Relaxed structures: SnSe

In SnSe, a fraction x of the Se atoms was replaced by S. Every composition used one cell of 8 atoms with 4 of these sites, and the atoms and the lattice relaxed.

Sn4Se3S (Pm-3m), unstable to distortion according to a learned potential, relaxed in PBEsol (VASP):
{"group": "Pm-3m", "cell": {"a": 5.894}, "sites": [["S", "1b", 0.5, 0.5, 0.5], ["Se", "3d", 0, 0, 0.5], ["Sn", "1a", 0, 0, 0], ["Sn", "3c", 0, 0.5, 0.5]]}

Sn2SeS (P4/mmm), relaxed in PBEsol (VASP):
{"group": "P4/mmm", "cell": {"a": 4.132, "c": 5.845}, "sites": [["S", "1b", 0, 0, 0.5], ["Se", "1c", 0.5, 0.5, 0], ["Sn", "1a", 0, 0, 0], ["Sn", "1d", 0.5, 0.5, 0.5]]}

Sn2SeS (P4/mmm), relaxed in LDA (GPAW):
{"group": "P4/mmm", "cell": {"a": 4.088, "c": 5.782}, "sites": [["S", "1b", 0, 0, 0.5], ["Se", "1c", 0.5, 0.5, 0], ["Sn", "1a", 0, 0, 0], ["Sn", "1d", 0.5, 0.5, 0.5]]}

Sn4SeS3 (Pm-3m), unstable to distortion according to a learned potential, relaxed in PBEsol (VASP):
{"group": "Pm-3m", "cell": {"a": 5.792}, "sites": [["S", "3c", 0, 0.5, 0.5], ["Se", "1a", 0, 0, 0], ["Sn", "1b", 0.5, 0.5, 0.5], ["Sn", "3d", 0, 0, 0.5]]}

SnS (Fm-3m), relaxed in LDA (GPAW):
{"group": "Fm-3m", "cell": {"a": 5.676}, "sites": [["S", "4b", 0, 0, 0.5], ["Sn", "4a", 0, 0, 0]]}
